Relaxed structures: Hf4S3Se4Te

The amount of Zr in Hf4S3Se4Te was varied, by putting it in place of one Hf atom (site 2 of 4) in cells of 48 and 12 atoms. In each cell the atoms and the lattice relaxed.

Hf4S3Se4Te (P3m1), relaxed in optPBE-vdW (VASP):
{"group": "P3m1", "cell": {"a": 3.753, "c": 25.298}, "sites": [["Hf", "1a", 0, 0, 0.013], ["Hf", "1a", 0, 0, 0.2566], ["Hf", "1a", 0, 0, 0.4888], ["Hf", "1a", 0, 0, 0.7399], ["S", "1b", "1/3", "2/3", 0.0674], ["S", "1b", "1/3", "2/3", 0.3111], ["S", "1c", "2/3", "1/3", 0.4343], ["Se", "1b", "1/3", "2/3", 0.5528], ["Se", "1c", "2/3", "1/3", 0.1926], ["Se", "1c", "2/3", "1/3", 0.6788], ["Se", "1c", "2/3", "1/3", 0.9489], ["Te", "1b", "1/3", "2/3", 0.8159]]}

Zr substituting for Hf (site 2 of 4) in Hf4S3Se4Te (P3m1), 6.25% Zr, relaxed in r2SCAN+D3(BJ) (our DFT code):
{"group": "P3m1", "cell": {"a": 7.458, "c": 24.669}, "sites": [["Hf", "1a", 0, 0, 0.0125], ["Hf", "1a", 0, 0, 0.4891], ["Hf", "1a", 0, 0, 0.7401], ["Hf", "3d", 0, 0.5, 0.7401], ["Hf", "3d", 0, 0.5, 0.0125], ["Hf", "3d", 0.0002, 0.5001, 0.2562], ["Hf", "3d", 0.5, 0, 0.4892], ["S", "1b", "1/3", "2/3", 0.4339], ["S", "1c", "2/3", "1/3", 0.0678], ["S", "1c", "2/3", "1/3", 0.3115], ["S", "3d", 0.1667, 0.3333, 0.0678], ["S", "3d", 0.1686, 0.3372, 0.312], ["S", "3d", 0.3333, 0.1667, 0.4338], ["Se", "1b", "1/3", "2/3", 0.1916], ["Se", "1b", "1/3", "2/3", 0.6785], ["Se", "1b", "1/3", "2/3", 0.948], ["Se", "1c", "2/3", "1/3", 0.5536], ["Se", "3d", 0.1667, 0.3333, 0.5536], ["Se", "3d", 0.3333, 0.1667, 0.6785], ["Se", "3d", 0.3333, 0.1667, 0.948], ["Se", "3d", 0.3348, 0.1674, 0.1916], ["Te", "1c", "2/3", "1/3", 0.8166], ["Te", "3d", 0.1667, 0.3333, 0.8166], ["Zr", "1a", 0, 0, 0.2567]]}

Zr substituting for Hf (site 2 of 4) in Hf4S3Se4Te (P3m1), 6.25% Zr, relaxed in rVV10 (our DFT code):
{"group": "P3m1", "cell": {"a": 7.53, "c": 24.669}, "sites": [["Hf", "1a", 0, 0, 0.0134], ["Hf", "1a", 0, 0, 0.4883], ["Hf", "1a", 0, 0, 0.7398], ["Hf", "3d", 0, 0.5, 0.7398], ["Hf", "3d", 0.0002, 0.5001, 0.2566], ["Hf", "3d", 0.5, 0, 0.0134], ["Hf", "3d", 0.5, 0, 0.4883], ["S", "1b", "1/3", "2/3", 0.4325], ["S", "1c", "2/3", "1/3", 0.0693], ["S", "1c", "2/3", "1/3", 0.3126], ["S", "3d", 0.1667, 0.3333, 0.0693], ["S", "3d", 0.1684, 0.3368, 0.313], ["S", "3d", 0.3333, 0.1667, 0.4324], ["Se", "1b", "1/3", "2/3", 0.1905], ["Se", "1b", "1/3", "2/3", 0.6768], ["Se", "1b", "1/3", "2/3", 0.9473], ["Se", "1c", "2/3", "1/3", 0.5544], ["Se", "3d", 0.1667, 0.3333, 0.5544], ["Se", "3d", 0.3333, 0.1667, 0.6768], ["Se", "3d", 0.3333, 0.1667, 0.9473], ["Se", "3d", 0.3345, 0.1673, 0.1906], ["Te", "1c", "2/3", "1/3", 0.8182], ["Te", "3d", 0.1667, 0.3333, 0.8182], ["Zr", "1a", 0, 0, 0.2571]]}

Zr substituting for Hf (site 2 of 4) in Hf4S3Se4Te (P3m1), 6.25% Zr, relaxed in optPBE-vdW (VASP):
{"group": "P3m1", "cell": {"a": 7.508, "c": 25.306}, "sites": [["Hf", "1a", 0, 0, 0.013], ["Hf", "1a", 0, 0, 0.4887], ["Hf", "1a", 0, 0, 0.7399], ["Hf", "3d", 0, 0.5, 0.013], ["Hf", "3d", 0, 0.5, 0.7399], ["Hf", "3d", 0.0002, 0.5001, 0.2565], ["Hf", "3d", 0.5, 0, 0.4887], ["S", "1b", "1/3", "2/3", 0.4344], ["S", "1c", "2/3", "1/3", 0.0674], ["S", "1c", "2/3", "1/3", 0.3109], ["S", "3d", 0.1667, 0.3333, 0.0674], ["S", "3d", 0.1686, 0.3372, 0.3114], ["S", "3d", 0.3333, 0.1667, 0.4343], ["Se", "1b", "1/3", "2/3", 0.1924], ["Se", "1b", "1/3", "2/3", 0.6788], ["Se", "1b", "1/3", "2/3", 0.9489], ["Se", "1c", "2/3", "1/3", 0.5527], ["Se", "3d", 0.1667, 0.3333, 0.5527], ["Se", "3d", 0.3333, 0.1667, 0.6788], ["Se", "3d", 0.3333, 0.1667, 0.9489], ["Se", "3d", 0.3348, 0.1674, 0.1924], ["Te", "1c", "2/3", "1/3", 0.816], ["Te", "3d", "1/6", 0.3333, 0.816], ["Zr", "1a", 0, 0, 0.257]]}

Zr substituting for Hf (site 2 of 4) in Hf4S3Se4Te (P3m1), 6.25% Zr, relaxed in HSE06+D3(BJ) (our DFT code):
{"group": "P3m1", "cell": {"a": 7.368, "c": 23.774}, "sites": [["Hf", "1a", 0, 0, 0.0115], ["Hf", "1a", 0, 0, 0.4898], ["Hf", "1a", 0, 0, 0.7411], ["Hf", "3d", 0, 0.5, 0.7411], ["Hf", "3d", 0.0001, 0.5001, 0.2557], ["Hf", "3d", 0.5, 0, 0.0115], ["Hf", "3d", 0.5, 0, 0.4898], ["S", "1b", "1/3", "2/3", 0.4318], ["S", "1c", "2/3", "1/3", 0.0695], ["S", "1c", "2/3", "1/3", 0.3138], ["S", "3d", 0.1666, 0.3333, 0.0695], ["S", "3d", 0.1681, 0.3362, 0.3142], ["S", "3d", 0.3333, 0.1667, 0.4318], ["Se", "1b", "1/3", "2/3", 0.1884], ["Se", "1b", "1/3", "2/3", 0.6764], ["Se", "1b", "1/3", "2/3", 0.9441], ["Se", "1c", "2/3", "1/3", 0.5572], ["Se", "3d", 0.1667, 0.3333, 0.5571], ["Se", "3d", 0.3333, 0.1667, 0.6764], ["Se", "3d", 0.3333, 0.1667, 0.9441], ["Se", "3d", 0.334, 0.167, 0.1884], ["Te", "1c", "2/3", "1/3", 0.8203], ["Te", "3d", 0.1667, 0.3333, 0.8203], ["Zr", "1a", 0, 0, 0.2563]]}

Zr substituting for Hf (site 2 of 4) in Hf4S3Se4Te (P3m1), 25% Zr, relaxed in r2SCAN+D3(BJ) (our DFT code):
12
Lattice="3.7369 0 0 -1.8685 3.2363 0 0 0 24.6602" pbc="T T T"
Hf 0 0 0.31
S 0 2.158 1.668
Se 1.868 1.079 4.708
Zr 0 0 6.322
S 0 2.158 7.707
S 1.868 1.079 10.703
Hf 0 0 12.061
Se 0 2.158 13.65
Se 1.868 1.079 16.735
Hf 0 0 18.252
Te 0 2.158 20.135
Se 1.868 1.079 23.38

Zr substituting for Hf (site 2 of 4) in Hf4S3Se4Te (P3m1), 25% Zr, relaxed in rVV10 (our DFT code):
12
Lattice="3.7737 0 0 -1.8868 3.2681 0 0 0 24.6416" pbc="T T T"
Hf 0 0 0.327
S 0 2.179 1.7
Se 1.887 1.089 4.679
Zr 0 0 6.328
S 0 2.179 7.724
S 1.887 1.089 10.663
Hf 0 0 12.035
Se 0 2.179 13.662
Se 1.887 1.089 16.682
Hf 0 0 18.231
Te 0 2.179 20.158
Se 1.887 1.089 23.34

Zr substituting for Hf (site 2 of 4) in Hf4S3Se4Te (P3m1), 25% Zr, relaxed in optPBE-vdW (VASP):
12
Lattice="3.7634 0 0 -1.8817 3.2592 0 0 0 25.2783" pbc="T T T"
Hf 0 0 0.324
S 0 2.173 1.694
Se 1.882 1.086 4.845
Zr 0 0 6.488
S 0 2.173 7.884
S 1.882 1.086 10.986
Hf 0 0 12.357
Se 0 2.173 13.973
Se 1.882 1.086 17.165
Hf 0 0 18.706
Te 0 2.173 20.622
Se 1.882 1.086 23.984

Zr substituting for Hf (site 2 of 4) in Hf4S3Se4Te (P3m1), 25% Zr, relaxed in HSE06+D3(BJ) (our DFT code):
12
Lattice="3.6875 0 0 -1.8438 3.1935 0 0 0 23.751" pbc="T T T"
Hf 0 0 0.278
S 0 2.129 1.653
Se 1.844 1.065 4.464
Zr 0 0 6.08
S 0 2.129 7.469
S 1.844 1.065 10.252
Hf 0 0 11.628
Se 0 2.129 13.227
Se 1.844 1.065 16.065
Hf 0 0 17.601
Te 0 2.129 19.486
Se 1.844 1.065 22.427
